Relaxed structures: HfTiSi2

Biaxial strain was applied to HfTiSi2 in the (001) plane. Positive strain is tensile. Indices refer to the conventional cell of the ordered crystal (Pmc21). The atoms and the rest of the lattice relaxed, so that the only stress is the imposed one.

HfTiSi2 (Pmc21), -1% biaxial strain in the (001) plane, relaxed in PBE (Quantum ESPRESSO):
{"group": "Pmc2_1", "cell": {"a": 3.682, "b": 5.093, "c": 6.815}, "sites": [["Hf", "2b", 0.5, 0.3787, 0.3231], ["Si", "2a", 0, 0.3876, 0.0427], ["Si", "2b", 0.5, 0.1026, 0.9568], ["Ti", "2a", 0, 0.1255, 0.6774]]}

HfTiSi2 (Pmc21), +1% biaxial strain in the (001) plane, relaxed in PBE (Quantum ESPRESSO):
{"group": "Pmc2_1", "cell": {"a": 3.757, "b": 5.196, "c": 6.697}, "sites": [["Hf", "2b", 0.5, 0.3786, 0.3262], ["Si", "2a", 0, 0.3851, 0.043], ["Si", "2b", 0.5, 0.1037, 0.9556], ["Ti", "2a", 0, 0.1249, 0.6753]]}

HfTiSi2 (Pmc21), +2% biaxial strain in the (001) plane, relaxed in PBE (Quantum ESPRESSO):
{"group": "Pmc2_1", "cell": {"a": 3.794, "b": 5.247, "c": 6.642}, "sites": [["Hf", "2b", 0.5, 0.3786, 0.3277], ["Si", "2a", 0, 0.384, 0.043], ["Si", "2b", 0.5, 0.1041, 0.955], ["Ti", "2a", 0, 0.1244, 0.6743]]}

HfTiSi2 (Pmc21), +2% biaxial strain in the (001) plane, other dimensions held, relaxed in PBE (Quantum ESPRESSO):
{"group": "Pmc2_1", "cell": {"a": 3.794, "b": 5.247, "c": 6.754}, "sites": [["Hf", "2b", 0.5, 0.3787, 0.3261], ["Si", "2a", 0, 0.3855, 0.043], ["Si", "2b", 0.5, 0.1037, 0.9555], ["Ti", "2a", 0, 0.1246, 0.6754]]}
